Relaxed structures: ZrSnO4

In ZrSnO4, one O atom in 16 (next to 3 Sn) was replaced by P or Cl. All runs used one cell of 24 atoms, in which the atoms and the lattice relaxed.

ZrSnO4 (P-3m1), relaxed in PBE+D3(BJ) (VASP):
{"group": "P-3m1", "cell": {"a": 3.246, "c": 9.136}, "sites": [["O", "2d", "1/3", "2/3", 0.3905], ["O", "2d", "1/3", "2/3", 0.8934], ["Sn", "1b", 0, 0, 0.5], ["Zr", "1a", 0, 0, 0]]}

P substituting for O (next to 3 Sn) in ZrSnO4 (P-3m1), 1 in 16, spin-polarized, relaxed in PBE+D3(BJ) (VASP):
{"group": "P3m1", "cell": {"a": 6.537, "c": 9.649}, "sites": [["O", "1a", 0, 0, 0.8908], ["O", "1b", "1/3", "2/3", 0.0895], ["O", "1b", "1/3", "2/3", 0.6167], ["O", "3d", 0.3309, 0.1655, 0.6226], ["O", "3d", 0.3337, 0.1668, 0.09], ["O", "3d", 0.5002, 0.0004, 0.8903], ["O", "3d", 0.5028, 0.0056, 0.4133], ["P", "1a", 0, 0, 0.3338], ["Sn", "1c", "2/3", "1/3", 0.5198], ["Sn", "3d", 0.1676, 0.3353, 0.5147], ["Zr", "1c", "2/3", "1/3", 0.9927], ["Zr", "3d", 0.1672, 0.3343, 0.988]]}

Cl substituting for O (next to 3 Sn) in ZrSnO4 (P-3m1), 1 in 16, relaxed in PBE+D3(BJ) (VASP) (doubtful):
{"group": "P3m1", "cell": {"a": 6.587, "c": 9.703}, "sites": [["Cl", "1a", 0, 0, 0.3395], ["O", "1a", 0, 0, 0.8896], ["O", "1b", "1/3", "2/3", 0.085], ["O", "1b", "1/3", "2/3", 0.6359], ["O", "3d", 0.0007, 0.5004, 0.8878], ["O", "3d", 0.0105, 0.5052, 0.4177], ["O", "3d", 0.3217, 0.1608, 0.6148], ["O", "3d", 0.335, 0.1675, 0.0843], ["Sn", "1c", "2/3", "1/3", 0.5089], ["Sn", "3d", 0.1732, 0.3464, 0.5275], ["Zr", "1c", "2/3", "1/3", 0.9859], ["Zr", "3d", 0.167, 0.334, 0.9864]]}
